Crystal record: Zr2TeSe (P21/c)

This crystal was derived from ZrTe (Pnma) by making a 2 + 2 superlattice of Te and Se (010) planes.

How was it computed?
We optimised the atoms and lattice with plane-wave r2SCAN in VASP, keeping the symmetry. We then ran r2SCAN-L (VASP) on the result. For comparison we relaxed it with PBEsol (GPAW) and the machine-learned potential PET-OMAD-S.

Computing times, on virtual CPUs of a shared Intel Xeon server
Method | k-points | One run
r2SCAN (VASP) | 5×5×5 | not given
r2SCAN (GPAW) | 5×5×5 | 15 min on 8 CPUs
PBEsol (GPAW) | 5×5×5 | 6 min on 8 CPUs
LAK (VASP) | 5×5×5 | not given
r2SCAN-L (VASP) | 5×5×5 | not given
PET-OMAD-S | n/a | under 1 s on 1 CPU
One run is the wall time to compute the 16-atom cell from scratch, at fixed geometry with those k-points, plus any analysis of its bands, orbitals and charges, which differs between methods.

r2SCAN-L is an orbital-free form of r2SCAN, which takes the density's Laplacian in place of the kinetic energy density. The density of states is a broadened average over interpolated bands, and can be 20% or more from the value at the Fermi level itself.

Where are the atoms?
{"space_group": "P21/c (No. 14)", "abc_angstrom": [7.445, 6.761, 7.237], "angles": [90, 90.05, 90], "sites": [["Zr", "4e", 0.391, 0.8068, 0.0042], ["Zr", "4e", 0.1471, 0.306, 0.4902], ["Se", "4e", 0.3788, 0.4246, 0.2164], ["Te", "4e", 0.1247, 0.919, 0.2878]]}

What does the calculation predict?
Formation energy (eV/atom): r2SCAN gives −1.219, PBEsol gives −1.153, PET-OMAD-S gives −1.132
Volume per atom (Å³): r2SCAN gives 22.77, PBEsol gives 21.74, PET-OMAD-S gives 21.93
Bulk modulus (GPa): PET-OMAD-S gives 98
Density of states within 0.4 eV of E_F (states/eV per atom): r2SCAN gives 0.41, PBEsol gives 0.45, r2SCAN-L gives 0.45

It has no band gap in r2SCAN, and the states at the Fermi level are mainly Zr d.

What is known of its stability?
At 0 K, PET-OMAD-S finds no imaginary vibration in a supercell of 32 atoms.